Hexagonal CaSc3 from first principles

This crystal was built from CaY3 (P-6m2) by replacing Y by Sc.

Method
The geometry is from r2SCAN (our DFT code, 500 eV cutoff) under symmetry constraints. Values from PBEsol (our DFT code) follow a separate relaxation.

Computing times, on virtual CPUs of a shared AMD EPYC server
Method | k-points | One run
r2SCAN (our DFT code) | 12×12×3 | 31 s on 1 CPU
PBEsol (our DFT code) | 12×12×3 | 16 s on 1 CPU
SCAN (GPAW) | 12×12×3 | not given
r2SCAN-L (VASP) | 12×12×3 | not given
HSE06 (our DFT code) | 10×10×3 | 57 s on 2 CPUs
HSE12s (our DFT code) | 10×10×3 | 63 s on 2 CPUs
One run is the wall time to compute the 4-atom cell from scratch, at fixed geometry with those k-points, plus any analysis of its bands, orbitals and charges, which differs between methods.

The plasma energy is the unscreened one, from the bands' slopes on the Fermi surface, which was sampled on a fine grid of its own, and not on the k-mesh. It is not the plasmon's energy, which is shifted by transitions between bands. Among metals that have been measured, Drude fits to optical data mostly come within 10% of such values for simple and noble metals. They are up to about 40% lower for transition metals and their compounds, and lower still for strongly correlated ones. The mean over directions is a root mean square. The product ρλ of resistivity and mean free path follows from the Fermi surface alone, which was sampled on a fine grid of its own, and not on the k-mesh. It assumes one mean free path λ for all electrons, and gives neither ρ nor λ by itself. The smaller it is, the less resistivity a thin film's or wire's surfaces add. As a guide to real films it is rough: among metals that have been measured, fits to resistivity against thickness match it for some, and are larger for most, at times tenfold. The mean over directions is a harmonic one, and can be far from the value in any one direction: here the values in the basal plane and along c differ by a factor of up to 1.6.

Structure
data_CaSc3
_symmetry_space_group_name_H-M 'P-6m2'
_symmetry_Int_Tables_number 187
_cell_length_a 3.41
_cell_length_b 3.41
_cell_length_c 11.185
_cell_angle_alpha 90
_cell_angle_beta 90
_cell_angle_gamma 120
loop_
_atom_site_label
_atom_site_fract_x
_atom_site_fract_y
_atom_site_fract_z
Ca1 0.6667 0.3333 0
Sc1 0.6667 0.3333 0.5
Sc2 0 0 0.2748

Properties
Method | Formation energy (eV/atom) | Volume per atom (Å³) | Drude plasma energy (mean over directions), in eV | Resistivity times mean free path, ρλ (mean over directions), in 10⁻¹⁶ Ω m²
r2SCAN | 0.126 | 28.16 | 2.02 | 25.2
PBEsol | 0.120 | 26.63 | 1.91 | 21.1

It has no band gap in r2SCAN, and the states at the Fermi level are mainly Sc d. It has none in HSE06 or HSE12s either.

Stability
At 0 K, r2SCAN finds no imaginary vibration in a supercell of 128 atoms. In r2SCAN it is unstable against its elements.